Computed properties of In2Ag4Cl5Br (P3m1)

In2Ag4Cl5Br was modelled from Au2Cu4Cl5Br (P3m1; itself made from CuCl by substitution) by replacing Cu by Ag, then replacing Au by In.

PBE: plane-wave DFT (VASP), gave the structure
PET-OMAD-S: machine-learned potential, relaxed for itself

Computing times, on virtual CPUs of a shared server
Method | k-points | One run
PBE (VASP) | 7×7×1 | 4.9 min on 1 CPU
PET-OMAD-S | n/a | under 1 s on 1 CPU
One run is the wall time to compute the 12-atom cell from scratch, at fixed geometry with those k-points, plus any analysis of its bands, orbitals and charges, which differs between methods.

An atom moved by 1.3 Å as the cell relaxed, so its bonds may not be those that it was built with. A machine-learned potential finds that this structure, once disturbed, distorts and gains at least 19 meV per atom. The formation energy's elemental references include the Br2 molecule.

The crystal is trigonal (P3m1). Its primitive cell in fractional coordinates:
a, b, c = 4.371, 4.371, 23.535 Å; α, β, γ = 90°, 90°, 120°
Cl 0 0 0.1908
Cl 0.6667 0.3333 0.0485
Cl 0 0 0.4751
Cl 0.6667 0.3333 0.333
Cl 0.6667 0.3333 0.6174
Ag 0 0 0.3059
Ag 0.6667 0.3333 0.163
Ag 0 0 0.5901
Ag 0.6667 0.3333 0.4481
Br 0 0 0.8358
In 0 0 0.9825
In 0.6667 0.3333 0.7599

Ag has 4 Cl at 2.60 to 2.71 Å.

At 0 K, PET-OMAD-S finds a vibration that is very soft or unstable.

Property | PBE | PET-OMAD-S
Band gap (eV) | 1.49 | n/a
Formation energy (eV/atom) | −0.549 | −0.467
Volume per atom (Å³) | 32.45 | 29.78
Harmonic-mean electron mass (m_e) | 0.401 | n/a
Harmonic-mean hole mass (m_e) | 1.09 | n/a

In PBE the gap is direct; the valence edge is mainly Ag d and Cl p; the conduction edge is mainly Ag s and Cl s.